Mg4La2PtLi (Amm2)

This crystal was modelled from Mg4La2PtAg (Amm2) by replacing Ag by Li.

We optimised the atoms and lattice with plane-wave r2SCAN in our DFT code, keeping the symmetry. We then ran all-electron WC (FLEUR) on the result. For comparison we relaxed it with PBEsol (our DFT code) and the machine-learned potential PET-OMAD-S.

Computing times, on virtual CPUs of a shared AMD EPYC server
Method | k-points | One run
r2SCAN (our DFT code) | 4×9×9 | 2.3 min on 1 CPU
PBEsol (our DFT code) | 4×9×9 | 58 s on 1 CPU
WC (FLEUR) | 4×9×9 | not given
r2SCAN+SOC (our DFT code) | 4×9×9 | 2.9 min on 2 CPUs
PET-OMAD-S | n/a | under 1 s on 1 CPU
One run is the wall time to compute the 8-atom cell from scratch, at fixed geometry with those k-points, plus any analysis of its bands, orbitals and charges, which differs between methods.

The density of states is a broadened average over interpolated bands, and can be 20% or more from the value at the Fermi level itself.

Formation energy (eV/atom): r2SCAN gives −0.381, PBEsol gives −0.329, PET-OMAD-S gives −0.299
Volume per atom (Å³): r2SCAN gives 24.64, PBEsol gives 23.83, PET-OMAD-S gives 23.93
Bulk modulus (GPa): r2SCAN gives 45, PBEsol gives 47, PET-OMAD-S gives 43
Density of states at E_F (states/eV per atom): r2SCAN gives 0.55, PBEsol gives 0.62, WC gives 0.63
Shear modulus (GPa): r2SCAN gives 22, PBEsol gives 22, PET-OMAD-S gives 17
Debye temperature from elasticity (K): r2SCAN gives 243, PBEsol gives 242, PET-OMAD-S gives 214
Highest phonon at Γ (cm⁻¹): PBEsol gives 353, PET-OMAD-S gives 338

It has no band gap in r2SCAN.

At 0 K, PBEsol finds no imaginary vibration at the zone centre.

Orthorhombic, Amm2 (No. 38), with a = 8.403 Å, b = 4.456 Å, c = 10.529 Å
Mg 4c (0.185, 0, 0.7151), 4c (0.294, 0, 0.4095)
Li 2b (1/2, 0, 0.8335)
La 2a (0, 0, 0.0016), 2b (1/2, 0, 0.1154)
Pt 2a (0, 0, 0.2854)